Crystal record: Mg4In3 (P63/m)

The starting structure is a calculated one from the Open Quantum Materials Database.

How was it computed?
The geometry is from r2SCAN (our DFT code, 500 eV cutoff) under symmetry constraints. Values from PBEsol (our DFT code), the machine-learned potential PET-MAD-S 1.6 and the hybrid HSE06 (our DFT code) follow a separate relaxation.

Computing times, on virtual CPUs of a shared Intel Xeon server
Method | k-points | One run
r2SCAN (our DFT code) | 4×4×6 | 1.7 min on 1 CPU
r2SCAN (VASP) | 4×4×6 | not given
PBEsol (our DFT code) | 4×4×6 | 66 s on 1 CPU
r2SCAN+SOC (our DFT code) | 4×4×6 | 86 s on 2 CPUs
TM (VASP) | 4×4×6 | not given
HSE06 (our DFT code) | 4×4×6 | 2 min on 6 CPUs
PET-MAD-S 1.6 | n/a | under 1 s on 1 CPU
One run is the wall time to compute the 14-atom cell from scratch, at fixed geometry with those k-points, plus any analysis of its bands, orbitals and charges, which differs between methods.

HSE06 tends to make a metal's bands too wide and its moments too large, so a GGA is often nearer to measurement. The density of states is a broadened average over interpolated bands, and can be 20% or more from the value at the Fermi level itself. The k-mesh alone can make changes of about 3% in the density of states, so its trend here is hardly resolved.

Where are the atoms?
Hexagonal, P63/m (No. 176), with a = 8.367 Å, c = 5.306 Å
Mg 2c (1/3, 2/3, 1/4), 6h (0.0366, 0.2341, 1/4)
In 6h (0.6225, 0.0853, 1/4)

What does the calculation predict?
Property | r2SCAN | PBEsol | PET-MAD-S 1.6 | HSE06
Formation energy (eV/atom) | −0.087 | −0.083 | −0.096 | −0.079
Bulk modulus (GPa) | n/a | 43 | 42 | 41
Density of states within 0.4 eV of E_F (states/eV per atom) | 0.38 | 0.40 | n/a | 0.36

What is known of its stability?
At 0 K, PBEsol finds no imaginary vibration at the zone centre.